Relaxed structures: HgAsP

Films of HgAsP with (11-20) faces were cut to different thicknesses. Each has the bulk's composition, and bare surfaces. Indices refer to the conventional cell of the ordered crystal (R3m). The in-plane lattice was held at the bulk's, and all atoms relaxed.

HgAsP (R3m), relaxed in PBEsol:
{"group": "R3m", "cell": {"a": 3.393, "c": 21.301}, "sites": [["As", "3a", 0, 0, 0.5252], ["Hg", "3a", 0, 0, 0.0017], ["P", "3a", 0, 0, 0.796]]}

HgAsP (R3m), relaxed in r2SCAN:
{"group": "R3m", "cell": {"a": 3.431, "c": 22.944}, "sites": [["As", "3a", 0, 0, 0.5232], ["Hg", "3a", 0, 0, 0.9999], ["P", "3a", 0, 0, 0.7998]]}

The (11-20) surface of HgAsP (R3m), 3.5 Å film, relaxed in PBEsol:
6
Lattice="7.3667 -0.0284 0 -1.5404 5.6703 0 0 0 14.7458" pbc="T T F"
As 2.683 5.418 6.535
P 2.598 1.429 6.556
Hg 7.185 0.599 7.287
Hg 6.414 3.434 7.458
As 3.453 2.583 8.21
P 1.828 4.264 8.19

The (11-20) surface of HgAsP (R3m), 3.5 Å film, relaxed in r2SCAN:
6
Lattice="7.9023 0.094 0 -1.558 5.735 0 0 0 14.7458" pbc="T T F"
P 2.858 1.503 6.575
As 2.911 5.55 6.555
Hg 7.727 0.718 7.349
Hg 6.948 3.586 7.396
As 3.69 2.683 8.191
P 2.079 4.371 8.17

The (11-20) surface of HgAsP (R3m), 5.2 Å film, relaxed in PBEsol:
9
Lattice="7.3667 -0.0284 0 -1.5404 5.6703 0 0 0 16.4916" pbc="T T F"
Hg 6.558 2.801 6.669
As 4.273 0.251 6.996
P 2.345 1.606 7.132
As 3.641 3.17 8.246
P 1.649 4.32 8.246
Hg 5.753 5.531 8.246
P 2.345 1.606 9.36
As 4.273 0.251 9.496
Hg 6.558 2.801 9.823

The (11-20) surface of HgAsP (R3m), 5.2 Å film, relaxed in r2SCAN:
9
Lattice="7.9023 0.094 0 -1.558 5.735 0 0 0 16.4916" pbc="T T F"
Hg 7.058 2.973 6.634
As 4.54 0.293 6.994
P 2.641 1.662 7.127
As 3.864 3.254 8.246
P 1.9 4.44 8.246
Hg 6.248 5.764 8.246
P 2.641 1.662 9.365
As 4.54 0.293 9.497
Hg 7.058 2.973 9.857

The (11-20) surface of HgAsP (R3m), 7.0 Å film, relaxed in PBEsol:
12
Lattice="7.3667 -0.0284 0 -1.5404 5.6703 0 0 0 18.2374" pbc="T T F"
P 2.385 1.739 6.41
As 4.297 0.414 6.492
Hg 0.853 0.352 8
P 1.715 4.794 8.118
As 3.227 3.012 8.155
Hg 5.857 1.774 8.366
Hg 5.087 4.61 9.872
As 3.997 0.176 10.082
P 2.485 1.959 10.12
Hg 0.083 3.187 10.237
As 3.527 3.249 11.746
P 1.615 4.574 11.827

The (11-20) surface of HgAsP (R3m), 7.0 Å film, relaxed in r2SCAN:
12
Lattice="7.9023 0.094 0 -1.558 5.735 0 0 0 18.2374" pbc="T T F"
As 4.509 0.475 6.505
P 2.614 1.812 6.495
Hg 0.94 0.411 8.106
As 3.514 3.136 8.164
P 1.984 4.9 8.152
Hg 6.308 1.849 8.331
Hg 5.529 4.716 9.907
As 4.293 0.268 10.073
P 2.763 2.032 10.085
Hg 0.161 3.278 10.131
As 3.73 3.343 11.732
P 1.835 4.68 11.743

The (11-20) surface of HgAsP (R3m), 8.7 Å film, relaxed in PBEsol:
15
Lattice="7.3667 -0.0284 0 -1.5404 5.6703 0 0 0 19.9831" pbc="T T F"
As 1.515 4.927 6.301
P 2.116 1.303 6.648
Hg -1.027 3.91 7.189
As 3.667 2.455 7.962
P 2.072 4.129 8.405
Hg 0.247 0.988 8.518
P 3.059 1.331 9.992
Hg -0.35 3.662 9.992
As 3.295 5.457 9.992
Hg 0.247 0.988 11.466
P 2.072 4.129 11.578
As 3.667 2.455 12.021
Hg -1.027 3.91 12.794
P 2.116 1.303 13.335
As 1.515 4.927 13.683
